Relaxed structures: Sc2HfN2

In Sc2HfN2, one Sc atom in 14 was replaced by Y or Er. All runs used one cell of 35 atoms, in which the atoms and the lattice relaxed.

Y substituting for Sc in Sc2HfN2 (R-3m), 1 in 14, relaxed in r2SCAN:
{"group": "R3", "cell": {"a": 8.533, "c": 23.904}, "sites": [["Hf", "3a", 0, 0, 0.2858], ["Hf", "9b", 0.0474, 0.8099, 0.9524], ["Hf", "9b", 0.1436, 0.4288, 0.2853], ["N", "3a", 0, 0, 0.6727], ["N", "3a", 0, 0, 0.8979], ["N", "9b", 0.047, 0.8086, 0.3396], ["N", "9b", 0.0488, 0.8101, 0.5645], ["N", "9b", 0.1387, 0.4237, 0.6724], ["N", "9b", 0.1427, 0.428, 0.8986], ["Sc", "3a", 0, 0, 0.513], ["Sc", "9b", 0.0471, 0.8115, 0.724], ["Sc", "9b", 0.0478, 0.8088, 0.1813], ["Sc", "9b", 0.1415, 0.429, 0.5131], ["Sc", "9b", 0.1434, 0.4319, 0.0575], ["Y", "3a", 0, 0, 0.0641]]}

Y substituting for Sc in Sc2HfN2 (R-3m), 1 in 14, relaxed in PBEsol:
{"group": "R3", "cell": {"a": 8.475, "c": 23.719}, "sites": [["Hf", "3a", 0, 0, 0.7143], ["Hf", "9b", 0.0483, 0.2378, 0.3814], ["Hf", "9b", 0.1432, 0.7141, 0.7142], ["N", "3a", 0, 0, 0.1027], ["N", "3a", 0, 0, 0.3267], ["N", "9b", 0.0479, 0.2384, 0.7688], ["N", "9b", 0.0483, 0.2429, 0.9936], ["N", "9b", 0.1419, 0.7135, 0.3264], ["N", "9b", 0.1436, 0.7156, 0.1028], ["Sc", "3a", 0, 0, 0.4865], ["Sc", "9b", 0.0449, 0.2351, 0.6097], ["Sc", "9b", 0.0459, 0.2377, 0.153], ["Sc", "9b", 0.1417, 0.7143, 0.485], ["Sc", "9b", 0.1447, 0.7136, 0.943], ["Y", "3a", 0, 0, 0.9363]]}
